Relaxed structures: ScTaO4

In ScTaO4, a fraction x of the Sc atoms was replaced by Al. Every composition used one cell of 12 atoms with 2 of these sites, and the atoms and the lattice relaxed.

ScAlTa2O8 (P1), relaxed in PBEsol (VASP):
12
Lattice="4.9656 -0.1077 0.0523 -0.1087 4.9144 -0.0016 -0.8174 0.0177 5.0932" pbc="T T T"
Al 3.63 2.449 0.379
O 0.165 1.535 0.666
O 2.14 3.492 1.076
O 2.497 1.081 1.54
O 4.347 3.298 1.997
Ta 1.011 2.215 2.365
Ta 3.115 4.546 2.782
O -0.301 1.008 3.157
O 1.374 3.867 3.396
O 2.049 1.463 4.031
O 3.645 3.841 4.527
Sc 0.565 0.151 4.946

AlTaO4 (P21), relaxed in r2SCAN (VASP):
{"group": "P2_1", "cell": {"a": 4.903, "b": 4.728, "c": 5.123, "beta": 96.89}, "sites": [["Al", "2a", 0.2458, 0.0082, 0.9379], ["O", "2a", 0.0524, 0.1989, 0.6353], ["O", "2a", 0.0858, 0.2823, 0.1299], ["O", "2a", 0.4011, 0.7859, 0.6736], ["O", "2a", 0.4612, 0.7718, 0.1881], ["Ta", "2a", 0.2765, 0.4528, 0.4584]]}
